Crystal record: Hf2CoRu3Si4 (C222)

This crystal was modelled from Hf2CoNi3Si4 (C222; itself made from HfNi2Si2 by substitution) by replacing Ni by Ru.

How was it computed?
The geometry is from PBEsol (GPAW, 650 eV cutoff) under symmetry constraints. Values from the machine-learned potential PET-OMat-S and PBE (VASP) follow a separate relaxation.

Computing times, on virtual CPUs of a shared server
Method | k-points | One run
PBEsol (GPAW) | 7×7×6 | 2.6 min on 8 CPUs
PBE (VASP) | 7×7×6 | not given
PET-OMat-S | n/a | under 1 s on 1 CPU
One run is the wall time to compute the 10-atom cell from scratch, at fixed geometry with those k-points, plus any analysis of its bands, orbitals and charges, which differs between methods.

The density of states is a broadened average over interpolated bands, and can be 20% or more from the value at the Fermi level itself. The properties listed below are for a state with no moment on Co.

What does the calculation predict?
Formation energy (eV/atom): PBEsol gives −0.743, PET-OMat-S gives −0.705, PBE gives −0.716
Volume per atom (Å³): PBEsol gives 14.71, PET-OMat-S gives 15.03, PBE gives 15.03
Bulk modulus (GPa): PET-OMat-S gives 192
Density of states at E_F (states/eV per atom): PBEsol gives 0.46, PBE gives 0.45

It has no band gap in PBEsol, and the states at the Fermi level are mainly Ru d and Hf d.

What is known of its stability?
At 0 K, PET-OMat-S finds no imaginary vibration in a supercell of 80 atoms.

Where are the atoms?
The crystal is orthorhombic (C222). Its primitive cell in POSCAR format:
Hf2CoRu3Si4
1.0
2.7989 -4.6933 0
2.7989 4.6933 0
0 0 5.5987
Si Co Ru Hf
4 1 3 2
Direct
0.6174 0.8705 0.7437
0.3826 0.1295 0.7437
0.1295 0.3826 0.2563
0.8705 0.6174 0.2563
0.5 0.5 0.5
0 0 0.5
0 0 0
0.5 0.5 0
0 0.5 0.7517
0.5 0 0.2483